Relaxed structures: RuCo3Si4

The amount of Al in RuCo3Si4 was varied, by putting it in place of one Si atom (next to 6 Co, 1 Ru and 6 Si) in cells of 32, 16 and 8 atoms. In each cell the atoms and the lattice relaxed.

Al substituting for Si (next to 6 Co, 1 Ru and 6 Si) in RuCo3Si4 (R3), 6.25% Al, spin-polarized, relaxed in PBEsol (VASP):
{"group": "R3", "cell": {"a": 12.634, "c": 7.845}, "sites": [["Al", "3a", 0, 0, 0.3381], ["Co", "9b", 0.0509, 0.7064, 0.4524], ["Co", "9b", 0.0519, 0.2088, 0.4567], ["Co", "9b", 0.1304, 0.0129, 0.1123], ["Co", "9b", 0.1547, 0.4487, 0.4519], ["Ru", "3a", 0, 0, 0.6465], ["Ru", "9b", 0.1667, 0.8325, 0.9726], ["Si", "9b", 0.0194, 0.8864, 0.889], ["Si", "9b", 0.0202, 0.3878, 0.8896], ["Si", "9b", 0.0352, 0.8162, 0.222], ["Si", "9b", 0.1666, 0.832, 0.6706], ["Si", "9b", 0.1871, 0.7199, 0.2215]]}

Al substituting for Si (next to 6 Co, 1 Ru and 6 Si) in RuCo3Si4 (R3), 12.5% Al, spin-polarized, relaxed in PBEsol (VASP):
{"group": "R3", "cell": {"a": 6.315, "c": 15.782}, "sites": [["Al", "3a", 0, 0, 0.6695], ["Co", "9b", 0.0994, 0.406, 0.2236], ["Co", "9b", 0.1021, 0.4182, 0.7273], ["Ru", "3a", 0, 0, 0.3196], ["Ru", "3a", 0, 0, 0.8229], ["Si", "3a", 0, 0, 0.1691], ["Si", "9b", 0.0343, 0.77, 0.9447], ["Si", "9b", 0.0434, 0.7755, 0.444]]}

Al substituting for Si (next to 6 Co, 1 Ru and 6 Si) in RuCo3Si4 (R3), 25% Al, spin-polarized, relaxed in PBEsol (VASP):
{"group": "R3", "cell": {"a": 6.317, "c": 7.971}, "sites": [["Al", "3a", 0, 0, 0.6596], ["Co", "9b", 0.0982, 0.6855, 0.5503], ["Ru", "3a", 0, 0, 0.3552], ["Si", "9b", 0.0396, 0.2679, 0.1115]]}
